Crystal record: V3Mo5 (Im-3m)

The starting structure is a calculated one from the Alexandria database (agm005534685).

We optimised the atoms and lattice with plane-wave r2SCAN in our DFT code, keeping the symmetry. We then ran the hybrid HSE06 (our DFT code) on the result. For comparison we relaxed it with PBEsol (our DFT code) and the machine-learned potential PET-OMat-S.

Computing times, on virtual CPUs of a shared AMD EPYC server
Method | k-points | One run
r2SCAN (our DFT code) | 9×9×9 | 29 s on 1 CPU
PBEsol (our DFT code) | 9×9×9 | 16 s on 1 CPU
r2SCAN+SOC (VASP) | 9×9×9 | not given
HSE06 (our DFT code) | 7×7×7 | 33 s on 6 CPUs
PET-OMat-S | n/a | under 1 s on 1 CPU
One run is the wall time to compute the 8-atom cell from scratch, at fixed geometry with those k-points, plus any analysis of its bands, orbitals and charges, which differs between methods.

The resistivity is only the part that phonons cause in a perfect, ordered crystal, by the Boltzmann equation with harmonic phonons and no thermal expansion. In tests, half of 74 compounds measured 1.1 to 2 times r2SCAN's value, or 1.2 to 2.1 times PBEsol's, in part from their defects. A quarter measured more, carbides often several times as much, and a few about a third less than was computed. HSE06 tends to make a metal's bands too wide and its moments too large, so a GGA is often nearer to measurement. The density of states is a broadened average over interpolated bands, and can be 20% or more from the value at the Fermi level itself.

The crystal is cubic (Im-3m). Its primitive cell in fractional coordinates:
a, b, c = 5.34, 5.34, 5.34 Å; α, β, γ = 109.47°, 109.47°, 109.47°
V 0 0.5 0.5
V 0.5 0 0.5
V 0.5 0.5 0
Mo 0 0 0
Mo 0.5 0.5 0.5
Mo 0.5 0 0
Mo 0 0 0.5
Mo 0 0.5 0

Property | r2SCAN | HSE06 | PBEsol | PET-OMat-S
Formation energy (eV/atom) | −0.122 | n/a | −0.117 | −0.109
Volume per atom (Å³) | 14.65 | n/a | 14.35 | 14.83
Resistivity from phonons at 300 K (mean over directions), in μΩ cm | 5.29 | n/a | 4.94 | n/a
Bulk modulus (GPa) | n/a | n/a | 255 | 229
Density of states at E_F (states/eV per atom) | 0.52 | 0.43 | 0.54 | n/a
Shear modulus (GPa) | n/a | n/a | 96 | 72
Debye temperature from elasticity (K) | n/a | n/a | 444 | 388

It has no band gap in r2SCAN, and the states at the Fermi level are mainly Mo d and V d. It has none in HSE06 either.

At 0 K, r2SCAN finds no imaginary vibration in a supercell of 64 atoms.